WRu3Al2 (P4/mmm)

This crystal was modelled from WIr3Al2 (P4/mmm) by replacing Ir by Ru.

The geometry is from PBEsol (our DFT code, 420 eV cutoff) under symmetry constraints. Values from the hybrid HSE06 (our DFT code) follow a separate relaxation.

Computing times, on virtual CPUs of a shared AMD EPYC server
Method | k-points | One run
PBEsol (our DFT code) | 14×14×4 | 29 s on 1 CPU
r2SCAN (our DFT code) | 14×14×4 | 44 s on 1 CPU
HSE06 (our DFT code) | 11×11×3 | 41 s on 4 CPUs
HISS (our DFT code) | 11×11×3 | 37 s on 4 CPUs
One run is the wall time to compute the 6-atom cell from scratch, at fixed geometry with those k-points, plus any analysis of its bands, orbitals and charges, which differs between methods.

The plasma energy is the unscreened one, from the bands' slopes on the Fermi surface, which was sampled on a fine grid of its own, and not on the k-mesh. It is not the plasmon's energy, which is shifted by transitions between bands. Among metals that have been measured, Drude fits to optical data mostly come within 10% of such values for simple and noble metals. They are up to about 40% lower for transition metals and their compounds, and lower still for strongly correlated ones. The mean over directions is a root mean square, and can be far from the value in any one direction: here the values in the basal plane and along c differ by a factor of up to 2.1. Spin-orbit coupling can matter with W: in tests on metals with 5d elements, it lowered the plasma energy by 5% typically and 17% at most. The product ρλ of resistivity and mean free path follows from the Fermi surface alone, which was sampled on a fine grid of its own, and not on the k-mesh. It assumes one mean free path λ for all electrons, and gives neither ρ nor λ by itself. The smaller it is, the less resistivity a thin film's or wire's surfaces add. As a guide to real films it is rough: among metals that have been measured, fits to resistivity against thickness match it for some, and are larger for most, at times tenfold. The mean over directions is a harmonic one, and can be far from the value in any one direction: here the values in the basal plane and along c differ by a factor of up to 5.3. Spin-orbit coupling can matter with W: in tests on W and Pt, it raised ρλ by 10 to 25%. HSE06 tends to make a metal's bands too wide and its moments too large, so a GGA is often nearer to measurement.

{"space_group": "P4/mmm (No. 123)", "abc_angstrom": [3, 3, 9.118], "angles": [90, 90, 90], "sites": [["Al", "2g", 0, 0, 0.344], ["W", "1a", 0, 0, 0], ["Ru", "1d", 0.5, 0.5, 0.5], ["Ru", "2h", 0.5, 0.5, 0.1715]]}

Property | Method and value
Volume per atom (Å³) | PBEsol gives 13.67, HSE06 gives 13.69
Drude plasma energy (mean over directions), in eV | PBEsol gives 5.20
Resistivity times mean free path, ρλ (mean over directions), in 10⁻¹⁶ Ω m² | PBEsol gives 9.9
Bulk modulus (GPa) | PBEsol gives 248

It has no band gap in PBEsol, and the states at the Fermi level are mainly Ru d and W d. It has none in HSE06 or HISS either.

At 0 K, PBEsol finds an imaginary vibration in a supercell of 192 atoms, which may only come from too few k-points, though PBEsol in the program VASP finds no imaginary vibration at the zone centre.